Relaxed structures: AgAlTe2

In AgAlTe2, a fraction x of the Te atoms was replaced by Se. Every composition used one cell of 8 atoms with 4 of these sites, and the atoms and the lattice relaxed.

AgAlTe2 (I-42d), relaxed in SCAN (VASP):
{"group": "I-42d", "cell": {"a": 6.321, "c": 12.108}, "sites": [["Ag", "4a", 0, 0, 0], ["Al", "4b", 0, 0, 0.5], ["Te", "8d", 0.2319, 0.75, 0.625]]}

AgAlTeSe (I212121), relaxed in SCAN (VASP):
{"group": "I2_12_12_1", "cell": {"a": 6.095, "b": 6.26, "c": 11.429}, "sites": [["Ag", "4c", 0, 0.25, 0.6161], ["Al", "4c", 0, 0.25, 0.1151], ["Se", "4b", 0.25, 0.0385, 0], ["Te", "4a", 0.2321, 0.5, 0.25]]}

AgAlSe2 (I-42d), relaxed in SCAN (VASP):
{"group": "I-42d", "cell": {"a": 5.965, "c": 10.953}, "sites": [["Ag", "4a", 0, 0, 0], ["Al", "4b", 0, 0, 0.5], ["Se", "8d", 0.2138, 0.75, 0.625]]}
